Relaxed structures: Li2Tl2STe3

In Li2Tl2STe3, a fraction x of the Te atoms was replaced by Se. Every composition used one cell of 8 atoms with 3 of these sites, and the atoms and the lattice relaxed.

Li2Tl2STe3 (C2), relaxed in mBEEF (VASP):
{"group": "C2", "cell": {"a": 13.94, "b": 6.347, "c": 6.251, "beta": 115.51}, "sites": [["Li", "4c", 0.1094, 0.0028, 0.8203], ["S", "2b", 0, 0.2246, 0.5], ["Te", "2a", 0, 0.7319, 0], ["Te", "4c", 0.2482, 0.7141, 0.7758], ["Tl", "4c", 0.1238, 0.4571, 0.3794]]}

Li2Tl2STe3 (C2), relaxed in HSEsol (our DFT code):
{"group": "C2", "cell": {"a": 13.685, "b": 6.329, "c": 6.141, "beta": 115.33}, "sites": [["Li", "4c", 0.1072, 0.0006, 0.822], ["S", "2b", 0, 0.229, 0.5], ["Te", "2a", 0, 0.7301, 0], ["Te", "4c", 0.2483, 0.7147, 0.7797], ["Tl", "4c", 0.1245, 0.4574, 0.3823]]}

Li2Tl2STe3 (C2), relaxed in optB88-vdW (CP2K):
{"group": "C2", "cell": {"a": 14.113, "b": 6.417, "c": 6.257, "beta": 115.4}, "sites": [["Li", "4c", 0.1084, 0.9991, 0.8222], ["S", "2b", 0, 0.2183, 0.5], ["Te", "2a", 0, 0.7432, 0], ["Te", "4c", 0.2482, 0.7155, 0.7897], ["Tl", "4c", 0.1244, 0.457, 0.3809]]}

Li2Tl2STe2Se (C2), relaxed in PBEsol (our DFT code):
{"group": "C2", "cell": {"a": 13.557, "b": 6.3, "c": 5.954, "beta": 115.48}, "sites": [["Li", "4c", 0.0942, 0.986, 0.8312], ["S", "2b", 0, 0.2308, 0.5], ["Se", "2a", 0, 0.7226, 0], ["Te", "4c", 0.2485, 0.722, 0.7984], ["Tl", "4c", 0.1254, 0.4677, 0.3786]]}

Li2Tl2STe2Se (C2), relaxed in r2SCAN (our DFT code):
{"group": "C2", "cell": {"a": 13.691, "b": 6.333, "c": 6.07, "beta": 115.91}, "sites": [["Li", "4c", 0.0959, 0.9854, 0.8329], ["S", "2b", 0, 0.2305, 0.5], ["Se", "2a", 0, 0.7224, 0], ["Te", "4c", 0.2491, 0.7225, 0.7906], ["Tl", "4c", 0.1238, 0.4679, 0.3776]]}

Li2Tl2STe2Se (C2), relaxed in HSEsol (our DFT code):
{"group": "C2", "cell": {"a": 13.469, "b": 6.265, "c": 5.972, "beta": 115.85}, "sites": [["Li", "4c", 0.0954, 0.9854, 0.8323], ["S", "2b", 0, 0.2334, 0.5], ["Se", "2a", 0, 0.7201, 0], ["Te", "4c", 0.2491, 0.7221, 0.7908], ["Tl", "4c", 0.1243, 0.468, 0.3779]]}

Li2Tl2STe2Se (C2), relaxed in optB88-vdW (CP2K):
{"group": "C2", "cell": {"a": 13.82, "b": 6.368, "c": 6.117, "beta": 115.9}, "sites": [["Li", "4c", 0.096, 0.9852, 0.832], ["S", "2b", 0, 0.2233, 0.5], ["Se", "2a", 0, 0.7314, 0], ["Te", "4c", 0.2489, 0.7221, 0.8003], ["Tl", "4c", 0.1248, 0.4676, 0.378]]}

Li2Tl2STeSe2 (P1), relaxed in PBEsol (our DFT code):
8
Lattice="-3.0201 -6.67 -0.0357 3.1104 -6.7116 -0.0146 0.0016 2.5249 5.3158" pbc="T T T"
Li -0.153 -11.536 0.894
Se 1.38 -2.823 1.131
Tl -0.157 -7.441 1.924
S -1.645 -5.439 2.575
Tl -0.142 -3.458 3.229
Te 1.421 -8.033 4.182
Li 0.063 0.751 4.549
Se 1.467 -4.198 5.242

Li2Tl2STeSe2 (P1), relaxed in r2SCAN (our DFT code):
8
Lattice="-3.0472 -6.7278 -0.0696 3.118 -6.7605 -0.0534 0.0011 2.5736 5.4015" pbc="T T T"
Li -0.164 -11.611 0.828
Se 1.387 -2.82 1.159
Tl -0.177 -7.479 1.906
S -1.665 -5.467 2.594
Tl -0.143 -3.483 3.254
Te 1.42 -8.095 4.155
Li 0.049 0.769 4.623
Se 1.458 -4.195 5.301

Li2Tl2STeSe2 (P1), relaxed in HSEsol (our DFT code):
8
Lattice="-3.0072 -6.6215 -0.0683 3.0933 -6.661 -0.0489 0.001 2.5326 5.3233" pbc="T T T"
Li -0.148 -11.437 0.825
Se 1.374 -2.778 1.147
Tl -0.163 -7.368 1.883
S -1.622 -5.385 2.553
Tl -0.136 -3.426 3.21
Te 1.414 -7.975 4.098
Li 0.05 0.76 4.553
Se 1.437 -4.136 5.223

Li2Tl2SSe3 (C2), relaxed in PBEsol (our DFT code):
{"group": "C2", "cell": {"a": 13.204, "b": 5.952, "c": 5.842, "beta": 115.85}, "sites": [["Li", "4c", 0.117, 0.9846, 0.8509], ["S", "2b", 0, 0.2162, 0.5], ["Se", "2a", 0, 0.7417, 0], ["Se", "4c", 0.2498, 0.7201, 0.778], ["Tl", "4c", 0.1255, 0.4687, 0.3773]]}

Li2Tl2SSe3 (C2), relaxed in r2SCAN (our DFT code):
{"group": "C2", "cell": {"a": 13.285, "b": 5.992, "c": 5.911, "beta": 116.12}, "sites": [["Li", "4c", 0.1177, 0.9844, 0.8531], ["S", "2b", 0, 0.2167, 0.5], ["Se", "2a", 0, 0.7396, 0], ["Se", "4c", 0.2499, 0.7211, 0.7741], ["Tl", "4c", 0.1251, 0.4686, 0.3777]]}

Li2Tl2SSe3 (C2), relaxed in HSEsol (our DFT code):
{"group": "C2", "cell": {"a": 13.094, "b": 5.927, "c": 5.838, "beta": 116.11}, "sites": [["Li", "4c", 0.1174, 0.9844, 0.8523], ["S", "2b", 0, 0.2193, 0.5], ["Se", "2a", 0, 0.7378, 0], ["Se", "4c", 0.2499, 0.7206, 0.7729], ["Tl", "4c", 0.1252, 0.4687, 0.3776]]}

Li2Tl2SSe3 (C2), relaxed in optB88-vdW (CP2K):
{"group": "C2", "cell": {"a": 13.474, "b": 6.018, "c": 5.926, "beta": 115.8}, "sites": [["Li", "4c", 0.1175, 0.9841, 0.8511], ["S", "2b", 0, 0.2095, 0.5], ["Se", "2a", 0, 0.7491, 0], ["Se", "4c", 0.2498, 0.7203, 0.7838], ["Tl", "4c", 0.1253, 0.4685, 0.3769]]}
